Relaxed structures: Ti3Ir

In Ti3Ir, one Ir atom in 8 was replaced by Mg, Zn or Mo. All runs used one cell of 32 atoms, in which the atoms and the lattice relaxed.

Mg substituting for Ir in Ti3Ir (Pm-3n), 1 in 8, relaxed in r2SCAN:
{"group": "Im-3", "cell": {"a": 10.054}, "sites": [["Ir", "6b", 0, 0, 0.5], ["Ir", "8c", 0.25, 0.25, 0.25], ["Mg", "2a", 0, 0, 0], ["Ti", "24g", 0, 0.1264, 0.2613], ["Ti", "24g", 0, 0.3733, 0.2509]]}

Mg substituting for Ir in Ti3Ir (Pm-3n), 1 in 8, relaxed in PBEsol:
{"group": "Im-3", "cell": {"a": 9.971}, "sites": [["Ir", "6b", 0, 0, 0.5], ["Ir", "8c", 0.25, 0.25, 0.25], ["Mg", "2a", 0, 0, 0], ["Ti", "24g", 0, 0.1263, 0.261], ["Ti", "24g", 0, 0.3737, 0.2506]]}

Mg substituting for Ir in Ti3Ir (Pm-3n), 1 in 8, relaxed in r2SCAN+SOC:
{"group": "Im-3", "cell": {"a": 10.05}, "sites": [["Ir", "6b", 0, 0, 0.5], ["Ir", "8c", 0.25, 0.25, 0.25], ["Mg", "2a", 0, 0, 0], ["Ti", "24g", 0, 0.1266, 0.2612], ["Ti", "24g", 0, 0.3735, 0.2507]]}

Mg substituting for Ir in Ti3Ir (Pm-3n), 1 in 8, relaxed in HSE06:
{"group": "Im-3", "cell": {"a": 10.032}, "sites": [["Ir", "6b", 0, 0, 0.5], ["Ir", "8c", 0.25, 0.25, 0.25], ["Mg", "2a", 0, 0, 0], ["Ti", "24g", 0, 0.1264, 0.2626], ["Ti", "24g", 0, 0.3722, 0.2523]]}

Zn substituting for Ir in Ti3Ir (Pm-3n), 1 in 8, relaxed in r2SCAN:
{"group": "Im-3", "cell": {"a": 10.006}, "sites": [["Ir", "6b", 0, 0, 0.5], ["Ir", "8c", 0.25, 0.25, 0.25], ["Ti", "24g", 0, 0.1238, 0.2551], ["Ti", "24g", 0, 0.3734, 0.2509], ["Zn", "2a", 0, 0, 0]]}

Zn substituting for Ir in Ti3Ir (Pm-3n), 1 in 8, relaxed in PBEsol:
{"group": "Im-3", "cell": {"a": 9.923}, "sites": [["Ir", "6b", 0, 0, 0.5], ["Ir", "8c", 0.25, 0.25, 0.25], ["Ti", "24g", 0, 0.1236, 0.2548], ["Ti", "24g", 0, 0.3734, 0.2507], ["Zn", "2a", 0, 0, 0]]}

Zn substituting for Ir in Ti3Ir (Pm-3n), 1 in 8, relaxed in r2SCAN+SOC:
{"group": "Im-3", "cell": {"a": 10.001}, "sites": [["Ir", "6b", 0, 0, 0.5], ["Ir", "8c", 0.25, 0.25, 0.25], ["Ti", "24g", 0, 0.1238, 0.2551], ["Ti", "24g", 0, 0.3735, 0.2508], ["Zn", "2a", 0, 0, 0]]}

Zn substituting for Ir in Ti3Ir (Pm-3n), 1 in 8, relaxed in HSE06:
{"group": "Im-3", "cell": {"a": 9.986}, "sites": [["Ir", "6b", 0, 0, 0.5], ["Ir", "8c", 0.25, 0.25, 0.25], ["Ti", "24g", 0, 0.1239, 0.2565], ["Ti", "24g", 0, 0.3729, 0.2515], ["Zn", "2a", 0, 0, 0]]}

Mo substituting for Ir in Ti3Ir (Pm-3n), 1 in 8, relaxed in r2SCAN:
{"group": "Im-3", "cell": {"a": 10.013}, "sites": [["Ir", "6b", 0, 0, 0.5], ["Ir", "8c", 0.25, 0.25, 0.25], ["Mo", "2a", 0, 0, 0], ["Ti", "24g", 0, 0.1274, 0.2525], ["Ti", "24g", 0, 0.3756, 0.2514]]}

Mo substituting for Ir in Ti3Ir (Pm-3n), 1 in 8, relaxed in PBEsol:
{"group": "Im-3", "cell": {"a": 9.931}, "sites": [["Ir", "6b", 0, 0, 0.5], ["Ir", "8c", 0.25, 0.25, 0.25], ["Mo", "2a", 0, 0, 0], ["Ti", "24g", 0, 0.1274, 0.2521], ["Ti", "24g", 0, 0.376, 0.2506]]}

Mo substituting for Ir in Ti3Ir (Pm-3n), 1 in 8, relaxed in r2SCAN+SOC:
{"group": "Im-3", "cell": {"a": 10.009}, "sites": [["Ir", "6b", 0, 0, 0.5], ["Ir", "8c", 0.25, 0.25, 0.25], ["Mo", "2a", 0, 0, 0], ["Ti", "24g", 0, 0.1274, 0.2525], ["Ti", "24g", 0, 0.3756, 0.2513]]}

Mo substituting for Ir in Ti3Ir (Pm-3n), 1 in 8, relaxed in HSE06:
{"group": "Im-3", "cell": {"a": 9.987}, "sites": [["Ir", "6b", 0, 0, 0.5], ["Ir", "8c", 0.25, 0.25, 0.25], ["Mo", "2a", 0, 0, 0], ["Ti", "24g", 0, 0.1274, 0.2531], ["Ti", "24g", 0, 0.3746, 0.2536]]}
